Relaxed structures: CrVS4

One point defect at a time was put into CrVS4: S vacancy (next to 3 V); Cr-on-V antisite. The perfect cell has 24 atoms. Its lattice was held, and the atoms relaxed.

A neutral S vacancy (next to 3 V) in CrVS4 (P-6m2), 24-atom cell, spin-polarized, relaxed in PBE+D3(BJ) (VASP):
{"group": "P3m1", "cell": {"a": 6.137, "c": 11.682}, "sites": [["Cr", "1a", 0, 0, 0.0007], ["Cr", "3d", 0.5001, 0.0001, 0.0001], ["S", "1a", 0, 0, 0.5919], ["S", "1b", "1/3", "2/3", 0.1241], ["S", "1b", "1/3", "2/3", 0.8764], ["S", "3d", 0.0032, 0.5016, 0.371], ["S", "3d", 0.3321, 0.166, 0.8762], ["S", "3d", 0.3335, 0.1667, 0.1245], ["S", "3d", 0.5003, 0.0007, 0.6356], ["V", "1b", "1/3", "2/3", 0.5034], ["V", "3d", 0.3689, 0.1844, 0.5033]]}

A neutral Cr-on-V antisite in CrVS4 (P-6m2), 24-atom cell, spin-polarized, relaxed in PBE+D3(BJ) (VASP):
{"group": "P-6m2", "cell": {"a": 6.137, "c": 11.682}, "sites": [["Cr", "1b", 0, 0, 0.5], ["Cr", "1e", "2/3", "1/3", 0], ["Cr", "3j", 0.1667, 0.3333, 0], ["S", "2g", 0, 0, 0.124], ["S", "2i", "2/3", "1/3", 0.3714], ["S", "6n", 0.1647, 0.3293, 0.3735], ["S", "6n", 0.5, 0, 0.1241], ["V", "3k", 0.5005, 0.0011, 0.5]]}
